Relaxed structures: ScBN2

In ScBN2, every B atom was replaced by Al, Ga or In. Each began in the structure of ScBN2, and the atoms and the lattice relaxed within its symmetry.

ScBN2 (P3m1), unstable to distortion according to a learned potential, relaxed in revTPSS (VASP):
{"group": "P3m1", "cell": {"a": 3.093, "c": 4.989}, "sites": [["B", "1a", 0, 0, 0.4757], ["N", "1a", 0, 0, 0.181], ["N", "1b", "1/3", "2/3", 0.5767], ["Sc", "1b", "1/3", "2/3", 0.003]]}

ScAlN2 (P3m1), relaxed in PBEsol (GPAW):
{"group": "P3m1", "cell": {"a": 3.335, "c": 5.082}, "sites": [["Al", "1a", 0, 0, 0.5008], ["N", "1a", 0, 0, 0.1294], ["N", "1b", "1/3", "2/3", 0.5921], ["Sc", "1b", "1/3", "2/3", 0.0141]]}
